Monoclinic SrAuBiSe3 from first principles

The starting structure is a calculated one from the Alexandria database (agm005033810).

Our DFT code relaxed the cell in r2SCAN, with our DFT code's soft PAW datasets, plane waves to 500 eV, Gaussian smearing of 0.02 eV. A copy was also relaxed with PBEsol (our DFT code) and the machine-learned potential PET-MAD-S 1.6+D3(BJ).

Computing times, on virtual CPUs of a shared Intel Xeon server
Method | k-points | One run
r2SCAN (our DFT code) | 4×6×3 | 3.3 min on 1 CPU
r2SCAN (VASP) | 4×6×3 | not given
PBEsol (our DFT code) | 4×6×3 | 2.3 min on 1 CPU
HSE06 (our DFT code) | 2×4×2 | 1.8 min on 2 CPUs
HISS (our DFT code) | 2×4×2 | 2.3 min on 2 CPUs
PET-MAD-S 1.6+D3(BJ) | n/a | under 1 s on 1 CPU
One run is the wall time to compute the 12-atom cell from scratch, at fixed geometry with those k-points, plus any analysis of its bands, orbitals and charges, which differs between methods. Semilocal runs correct the energies, forces and stresses of HSE06 (our DFT code) and HISS (our DFT code) for a coarse k-mesh, and a single run's time leaves them out.

Property | r2SCAN | PBEsol | PET-MAD-S 1.6+D3(BJ)
Formation energy (eV/atom) | −0.924 | −0.803 | −0.951
Volume per atom (Å³) | 26.60 | 25.39 | 26.01
Bulk modulus (GPa) | n/a | 47 | 44
Shear modulus (GPa) | n/a | 19 | 20
Debye temperature from elasticity (K) | n/a | 176 | 181
Highest TO phonon at Γ (cm⁻¹) | n/a | 185 | 183

It has no band gap in r2SCAN. It has none in HSE06 or HISS either.

At 0 K, PBEsol finds no imaginary vibration at the zone centre.

The crystal is monoclinic (P21/m). Its primitive cell in extended XYZ format, in Å:
12
Lattice="8.2857 0 -1.2414 0 4.0936 0 -3.1854 0 9.8898" pbc="T T T"
Se -2.34 3.07 8.774
Se 7.44 1.023 -0.125
Se 1.726 3.07 7.858
Se 3.374 1.023 0.791
Se 4.219 3.07 4.01
Se 0.882 1.023 4.638
Sr 1.41 3.07 2.118
Sr 3.69 1.023 6.53
Au -0.699 3.07 4.826
Au 5.799 1.023 3.822
Bi 5.607 3.07 0.613
Bi -0.507 1.023 8.036

Bi has 5 Se at 2.73 to 3.03 Å.